Relaxed structures: Fe12B5Si

One point defect at a time was put into Fe12B5Si: Fe vacancy (14-fold site); B-on-Fe antisite (14-fold site); Si-on-Fe antisite (14-fold site). The perfect cell has 36 atoms. Its lattice was held, and the atoms relaxed.

Fe12B5Si (Immm), spin-polarized, relaxed in r2SCAN:
{"group": "Immm", "cell": {"a": 6.551, "b": 6.831, "c": 7.775}, "sites": [["B", "2c", 0, 0, 0.5], ["B", "4h", 0, 0.3617, 0.5], ["B", "4j", 0, 0.5, 0.117], ["Fe", "8l", 0, 0.2045, 0.2579], ["Fe", "8m", 0.1988, 0.5, 0.3254], ["Fe", "8n", 0.2242, 0.3158, 0], ["Si", "2a", 0, 0, 0]]}

Fe12B5Si (Immm), spin-polarized, relaxed in PBEsol:
{"group": "Immm", "cell": {"a": 6.548, "b": 6.611, "c": 7.245}, "sites": [["B", "2c", 0, 0, 0.5], ["B", "4f", 0.1448, 0.5, 0], ["B", "4j", 0, 0.5, 0.3813], ["Fe", "8l", 0, 0.3001, 0.1847], ["Fe", "8m", 0.1888, 0, 0.2667], ["Fe", "8n", 0.1856, 0.2771, 0.5], ["Si", "2a", 0, 0, 0]]}

A neutral Fe vacancy (14-fold site) in Fe12B5Si (Immm), 36-atom cell, spin-polarized, relaxed in r2SCAN (doubtful: the cells may differ in a second way, such as a distortion that only some of them made, so their differences needn't come from the stated change):
35
Lattice="0 6.8305 0 6.5512 0 0 0 0 -7.7754" pbc="T T T"
B 0.093 3.297 -6.899
Fe 4.606 0.114 -6.372
Fe 2.009 6.753 -6.447
Fe 2.991 2.249 -6.208
Fe 0.156 1.347 -5.799
Fe 3.377 4.829 -5.841
Fe 6.477 5.427 -5.733
Fe 5.199 3.237 -5.33
Fe 1.226 3.457 -5.19
B 3.257 6.801 -4.792
B 6.5 0.319 -3.888
Fe 1.901 1.285 -3.888
Fe 4.607 1.297 -3.888
B 6.532 2.278 -3.888
Si 3.229 3.369 -3.888
B 6.42 4.26 -3.888
Fe 1.686 5.624 -3.888
Fe 4.767 5.551 -3.888
B 3.257 6.801 -2.984
Fe 1.226 3.457 -2.585
Fe 5.199 3.237 -2.445
Fe 0.156 1.347 -1.977
Fe 6.477 5.427 -2.043
Fe 3.377 4.829 -1.935
Fe 2.991 2.249 -1.568
Fe 4.606 0.114 -1.403
Fe 2.009 6.753 -1.328
B 0.093 3.297 -0.877
B 3.298 0.83 0
Fe 5.056 2.168 0
B 3.473 3.768 0
Fe 1.501 4.579 0
Fe 5.283 4.726 0
B 3.397 5.749 0
Si 0.034 6.804 0

A neutral Fe vacancy (14-fold site) in Fe12B5Si (Immm), 36-atom cell, spin-polarized, relaxed in PBEsol:
35
Lattice="0 6.5483 0 6.6114 0 0 0 0 -7.2446" pbc="T T T"
B 0.05 3.16 -6.388
Fe 4.615 0.021 -5.9
Fe 1.985 6.529 -5.939
Fe 3.202 2.086 -5.682
Fe 3.307 4.527 -5.506
Fe 6.606 1.243 -5.281
Fe 6.605 5.311 -5.347
Fe 5.283 3.28 -4.985
Fe 1.304 3.312 -4.915
B 3.287 0.004 -4.482
Fe 1.833 1.234 -3.622
Fe 4.745 1.234 -3.622
B 6.591 2.365 -3.622
Si 3.309 3.235 -3.622
B 6.576 4.277 -3.622
Fe 4.763 5.346 -3.622
Fe 1.818 5.353 -3.622
B 6.598 6.494 -3.622
B 3.287 0.004 -2.763
Fe 1.304 3.312 -2.33
Fe 5.283 3.28 -2.26
Fe 6.606 1.243 -1.964
Fe 6.605 5.311 -1.897
Fe 3.307 4.527 -1.739
Fe 3.202 2.086 -1.563
Fe 4.615 0.021 -1.345
Fe 1.985 6.529 -1.306
B 0.05 3.16 -0.857
Si 0.019 0.06 0
B 3.299 0.837 0
Fe 5.155 2.055 0
B 3.502 3.452 0
Fe 1.492 4.34 0
Fe 5.237 4.518 0
B 3.332 5.514 0

A neutral B-on-Fe antisite (14-fold site) in Fe12B5Si (Immm), 36-atom cell, spin-polarized, relaxed in r2SCAN (doubtful: the cells may differ in a second way, such as a distortion that only some of them made, so their differences needn't come from the stated change):
36
Lattice="0 6.8305 0 6.5512 0 0 0 0 -7.7754" pbc="T T T"
B 6.508 3.325 -6.888
Fe 1.885 0.085 -6.407
Fe 4.535 6.746 -6.402
Fe 3.352 1.988 -5.877
Fe 6.359 1.336 -5.774
Fe 3.159 4.832 -5.831
Fe 0.079 5.411 -5.743
Fe 1.268 3.272 -5.289
Fe 5.223 3.459 -5.24
B 3.226 6.805 -4.789
B 6.544 0.252 -3.888
Fe 1.829 1.281 -3.888
Fe 4.634 1.259 -3.888
B 6.482 2.332 -3.888
Si 3.24 3.404 -3.888
B 0.032 4.263 -3.888
Fe 1.731 5.555 -3.888
Fe 4.81 5.593 -3.888
B 3.226 6.805 -2.986
Fe 1.268 3.272 -2.486
Fe 5.223 3.459 -2.535
Fe 6.359 1.336 -2.002
Fe 0.079 5.411 -2.033
Fe 3.352 1.988 -1.898
Fe 3.159 4.832 -1.944
Fe 1.885 0.085 -1.369
Fe 4.535 6.746 -1.374
B 6.508 3.325 -0.888
Si 6.508 0.008 0
B 3.258 0.87 0
Fe 4.965 2.194 0
B 2.577 2.446 0
B 3.408 3.907 0
Fe 1.408 4.536 0
Fe 5.216 4.77 0
B 3.195 5.766 0

A neutral B-on-Fe antisite (14-fold site) in Fe12B5Si (Immm), 36-atom cell, spin-polarized, relaxed in PBEsol:
36
Lattice="0 6.5483 0 6.6114 0 0 0 0 -7.2446" pbc="T T T"
B 0.006 3.179 -6.385
Fe 1.954 0.037 -5.954
Fe 4.596 0.002 -5.897
Fe 3.275 2.063 -5.603
Fe 3.28 4.529 -5.514
Fe 6.578 1.233 -5.304
Fe 6.596 5.299 -5.33
Fe 5.275 3.273 -4.971
Fe 1.304 3.276 -4.944
B 3.267 0.023 -4.485
Fe 1.8 1.221 -3.622
Fe 4.768 1.217 -3.622
B 6.588 2.343 -3.622
Si 3.294 3.241 -3.622
B 6.582 4.253 -3.622
Fe 1.819 5.329 -3.622
Fe 4.74 5.339 -3.622
B 6.595 6.502 -3.622
B 3.267 0.023 -2.76
Fe 1.304 3.276 -2.301
Fe 5.275 3.273 -2.274
Fe 6.578 1.233 -1.94
Fe 6.596 5.299 -1.914
Fe 3.28 4.529 -1.73
Fe 3.275 2.063 -1.641
Fe 1.954 0.037 -1.291
Fe 4.596 0.002 -1.348
B 0.006 3.179 -0.859
B 3.31 0.906 0
Fe 5.153 2.047 0
B 2.002 2.24 0
B 3.427 3.387 0
Fe 1.461 4.327 0
Fe 5.168 4.495 0
B 3.292 5.552 0
Si 6.577 6.544 0

A neutral Si-on-Fe antisite (14-fold site) in Fe12B5Si (Immm), 36-atom cell, spin-polarized, relaxed in r2SCAN (doubtful: the cells may differ in a second way, such as a distortion that only some of them made, so their differences needn't come from the stated change):
36
Lattice="0 6.8305 0 6.5512 0 0 0 0 -7.7754" pbc="T T T"
B 6.531 3.382 -6.874
Fe 1.945 0.149 -6.429
Fe 4.577 6.729 -6.391
Fe 3.404 2.04 -5.936
Fe 3.169 4.81 -5.869
Fe 6.43 1.36 -5.798
Fe 0.1 5.427 -5.727
Fe 1.308 3.281 -5.266
Fe 5.254 3.47 -5.235
B 3.256 6.804 -4.802
B 6.544 0.278 -3.888
Fe 1.869 1.284 -3.888
Fe 4.64 1.261 -3.888
B 6.496 2.319 -3.888
Si 3.277 3.411 -3.888
B 0.052 4.273 -3.888
Fe 1.757 5.578 -3.888
Fe 4.805 5.591 -3.888
B 3.256 6.804 -2.974
Fe 1.308 3.281 -2.51
Fe 5.254 3.47 -2.541
Fe 6.43 1.36 -1.977
Fe 0.1 5.427 -2.048
Fe 3.169 4.81 -1.906
Fe 3.404 2.04 -1.839
Fe 4.577 6.729 -1.385
Fe 1.945 0.149 -1.346
B 6.531 3.382 -0.902
B 3.38 0.85 0
Si 1.568 2.193 0
Fe 5.016 2.169 0
B 3.346 3.704 0
Fe 1.42 4.671 0
Fe 5.162 4.716 0
B 3.221 5.803 0
Si 6.526 6.774 0

A neutral Si-on-Fe antisite (14-fold site) in Fe12B5Si (Immm), 36-atom cell, spin-polarized, relaxed in PBEsol:
36
Lattice="0 6.5483 0 6.6114 0 0 0 0 -7.2446" pbc="T T T"
B 6.579 3.3 -6.37
Fe 1.992 6.546 -5.941
Fe 4.622 6.543 -5.886
Fe 3.301 2.047 -5.596
Fe 3.295 4.511 -5.516
Fe 0.004 1.252 -5.356
Fe 6.611 5.317 -5.297
Fe 1.306 3.29 -4.953
Fe 5.278 3.279 -4.949
B 3.292 0.013 -4.48
B 6.601 0.041 -3.622
Fe 1.826 1.224 -3.622
Fe 4.775 1.229 -3.622
B 6.61 2.303 -3.622
Si 3.286 3.247 -3.622
B 6.603 4.217 -3.622
Fe 1.826 5.337 -3.622
Fe 4.773 5.346 -3.622
B 3.292 0.013 -2.764
Fe 1.306 3.29 -2.292
Fe 5.278 3.279 -2.295
Fe 0.004 1.252 -1.889
Fe 6.611 5.317 -1.947
Fe 3.295 4.511 -1.728
Fe 3.301 2.047 -1.648
Fe 4.622 6.543 -1.359
Fe 1.992 6.546 -1.304
B 6.579 3.3 -0.875
B 3.385 0.868 0
Si 1.545 2.02 0
Fe 5.156 2.062 0
B 3.401 3.383 0
Fe 1.458 4.422 0
Fe 5.143 4.503 0
B 3.31 5.542 0
Si 6.579 6.477 0
